TlCdSbBr6 (P312)

The starting structure is a calculated one from the Alexandria database (agm005084324).

How was it computed?
Our DFT code relaxed the cell in HSE06, with our DFT code's soft PAW datasets, plane waves to 420 eV, Gaussian smearing of 0.02 eV. A copy was also relaxed with r2SCAN (our DFT code) and the machine-learned potential MACE-MPA-0+D3(BJ).

Computing times, on virtual CPUs of a shared AMD EPYC server
Method | k-points | One run
HSE06 (our DFT code) | 4×4×4 | 1.8 min on 2 CPUs
r2SCAN (our DFT code) | 4×4×4 | 63 s on 1 CPU
r2SCAN+rVV10 (our DFT code) | 4×4×4 | 47 s on 1 CPU
HISS (our DFT code) | 2×2×2 | 62 s on 1 CPU
MACE-MPA-0+D3(BJ) | n/a | under 1 s on 1 CPU
One run is the wall time to compute the 9-atom cell from scratch, at fixed geometry with those k-points, plus any analysis of its bands, orbitals and charges, which differs between methods. Semilocal runs correct the energies, forces and stresses of HISS (our DFT code) for a coarse k-mesh, and a single run's time leaves them out.

Spin-orbit coupling is left out of the properties listed below, though the crystal holds Sb and Tl. The formation energy's elemental references include the Br2 molecule.

Where are the atoms?
{"space_group": "P312 (No. 149)", "abc_angstrom": [7.243, 7.243, 7.395], "angles": [90, 90, 120], "sites": [["Br", "6l", 0.0023, 0.3692, 0.2823], ["Cd", "1d", 0.3333, 0.6667, 0.5], ["Sb", "1f", 0.6667, 0.3333, 0.5], ["Tl", "1a", 0, 0, 0]]}

Tl has 6 Br at 3.39 Å; Cd has 6 Br at 2.80 Å; Sb has 6 Br at 2.82 Å.

What does the calculation predict?
Band gap (eV): HSE06 gives 3.31, r2SCAN gives 2.82
Formation energy (eV/atom): HSE06 gives −0.890, r2SCAN gives −0.986, MACE-MPA-0+D3(BJ) gives −1.018
Volume per atom (Å³): HSE06 gives 37.33, r2SCAN gives 36.23, MACE-MPA-0+D3(BJ) gives 36.89
Bulk modulus (GPa): MACE-MPA-0+D3(BJ) gives 23
Harmonic-mean electron mass (m_e): r2SCAN gives 1.074
Harmonic-mean hole mass (m_e): r2SCAN gives 1.74

In HSE06 the gap is indirect. HLE16 in the program VASP disagrees on the harmonic-mean hole mass, giving 2.20 m_e.

What is known of its stability?
At 0 K, PBEsol in our DFT code finds no imaginary vibration at the zone centre, though PBEsol in the program VASP finds a vibration that is very soft or unstable.